Relaxed structures: PtPd3

In PtPd3, a fraction x of the Pd atoms was replaced by Fe. Every composition used one cell of 8 atoms with 6 of these sites, and the atoms and the lattice relaxed.

PtPd3 (Pm-3m), relaxed in mBEEF (VASP):
{"group": "Pm-3m", "cell": {"a": 3.882}, "sites": [["Pd", "3c", 0, 0.5, 0.5], ["Pt", "1a", 0, 0, 0]]}

Pt2FePd5 (I4/mmm), spin-polarized, relaxed in PBEsol (our DFT code):
{"group": "I4/mmm", "cell": {"a": 5.464, "c": 7.716}, "sites": [["Fe", "2b", 0, 0, 0.5], ["Pd", "2a", 0, 0, 0], ["Pd", "8f", 0.25, 0.25, 0.25], ["Pt", "4c", 0, 0.5, 0]]}

Pt2FePd5 (I4/mmm), spin-polarized, relaxed in mBEEF (VASP):
{"group": "I4/mmm", "cell": {"a": 5.464, "c": 7.727}, "sites": [["Fe", "2b", 0, 0, 0.5], ["Pd", "2a", 0, 0, 0], ["Pd", "8f", 0.25, 0.25, 0.25], ["Pt", "4c", 0, 0.5, 0]]}

Pt2FePd5 (I4/mmm), spin-polarized, relaxed in HSE06 (our DFT code):
{"group": "I4/mmm", "cell": {"a": 5.493, "c": 7.824}, "sites": [["Fe", "2b", 0, 0, 0.5], ["Pd", "2a", 0, 0, 0], ["Pd", "8f", 0.25, 0.25, 0.25], ["Pt", "4c", 0, 0.5, 0]]}

PtFe2Pd (P4/mmm), spin-polarized, relaxed in r2SCAN (our DFT code):
{"group": "P4/mmm", "cell": {"a": 3.855, "c": 3.715}, "sites": [["Fe", "2e", 0, 0.5, 0.5], ["Pd", "1c", 0.5, 0.5, 0], ["Pt", "1a", 0, 0, 0]]}

PtFe2Pd (P4/mmm), spin-polarized, relaxed in mBEEF (VASP):
{"group": "P4/mmm", "cell": {"a": 3.821, "c": 3.698}, "sites": [["Fe", "2e", 0, 0.5, 0.5], ["Pd", "1c", 0.5, 0.5, 0], ["Pt", "1a", 0, 0, 0]]}

PtFe2Pd (P4/mmm), spin-polarized, relaxed in HSE06 (our DFT code):
{"group": "P4/mmm", "cell": {"a": 3.89, "c": 3.737}, "sites": [["Fe", "2e", 0, 0.5, 0.5], ["Pd", "1c", 0.5, 0.5, 0], ["Pt", "1a", 0, 0, 0]]}

Pt2Fe5Pd (I4/mmm), spin-polarized, relaxed in PBEsol (our DFT code):
{"group": "I4/mmm", "cell": {"a": 5.283, "c": 7.391}, "sites": [["Fe", "2a", 0, 0, 0], ["Fe", "8f", 0.25, 0.25, 0.25], ["Pd", "2b", 0, 0, 0.5], ["Pt", "4c", 0, 0.5, 0]]}

Pt2Fe5Pd (I4/mmm), spin-polarized, relaxed in mBEEF (VASP):
{"group": "I4/mmm", "cell": {"a": 5.352, "c": 7.372}, "sites": [["Fe", "2a", 0, 0, 0], ["Fe", "8f", 0.25, 0.25, 0.25], ["Pd", "2b", 0, 0, 0.5], ["Pt", "4c", 0, 0.5, 0]]}

Pt2Fe5Pd (I4/mmm), spin-polarized, relaxed in HSE06 (our DFT code) (doubtful: it relaxed to a cell whose proportions differ from the given one's by over 8%):
{"group": "I4/mmm", "cell": {"a": 5.695, "c": 6.945}, "sites": [["Fe", "2a", 0, 0, 0], ["Fe", "8f", 0.25, 0.25, 0.25], ["Pd", "2b", 0, 0, 0.5], ["Pt", "4c", 0, 0.5, 0]]}

PtFe3 (Pm-3m), spin-polarized, relaxed in mBEEF (VASP):
{"group": "Pm-3m", "cell": {"a": 3.717}, "sites": [["Fe", "3c", 0, 0.5, 0.5], ["Pt", "1a", 0, 0, 0]]}
